Hg7In (Fm-3m)

Hg7In was derived from Au7In (Fm-3m) by replacing Au by Hg.

How was it computed?
Structure relaxed by r2SCAN in our DFT code. Relaxed separately: the hybrid HSE06 (our DFT code), PBEsol (our DFT code) and the machine-learned potential PET-OMat-S.

Computing times, on virtual CPUs of a shared AMD EPYC server
Method | k-points | One run
r2SCAN (our DFT code) | 8×8×8 | 50 s on 1 CPU
r2SCAN (VASP) | 8×8×8 | not given
PBEsol (our DFT code) | 8×8×8 | 34 s on 1 CPU
MS1 (VASP) | 8×8×8 | not given
r2SCAN+SOC (our DFT code) | 8×8×8 | 2 min on 6 CPUs
HSE06 (our DFT code) | 7×7×7 | 64 s on 16 CPUs
PET-OMat-S | n/a | under 1 s on 1 CPU
One run is the wall time to compute the 8-atom cell from scratch, at fixed geometry with those k-points, plus any analysis of its bands, orbitals and charges, which differs between methods.

HSE06 tends to make a metal's bands too wide and its moments too large, so a GGA is often nearer to measurement. The density of states is a broadened average over interpolated bands, and can be 20% or more from the value at the Fermi level itself.

Where are the atoms?
The crystal is cubic (Fm-3m). Its primitive cell in extended XYZ format, in Å:
8
Lattice="0 4.7425 4.7425 4.7425 0 4.7425 4.7425 4.7425 0" pbc="T T T"
In 4.742 4.742 4.742
Hg 0 0 0
Hg 0 2.371 2.371
Hg 2.371 4.742 2.371
Hg 4.742 2.371 2.371
Hg 2.371 0 2.371
Hg 2.371 2.371 4.742
Hg 2.371 2.371 0

What does the calculation predict?
Property | Method and value
Formation energy (eV/atom) | r2SCAN gives −0.001, HSE06 gives −0.001, PBEsol gives −0.011, PET-OMat-S gives −0.007
Volume per atom (Å³) | r2SCAN gives 26.67, HSE06 gives 27.27, PBEsol gives 23.62, PET-OMat-S gives 28.58
Density of states at E_F (states/eV per atom) | r2SCAN gives 0.19, HSE06 gives 0.19, PBEsol gives 0.28
Highest phonon at Γ (cm⁻¹) | PBEsol gives 95, PET-OMat-S gives 64

It has no band gap in r2SCAN. It has none in HSE06 either.

What is known of its stability?
At 0 K, PBEsol finds almost no stiffness against one strain.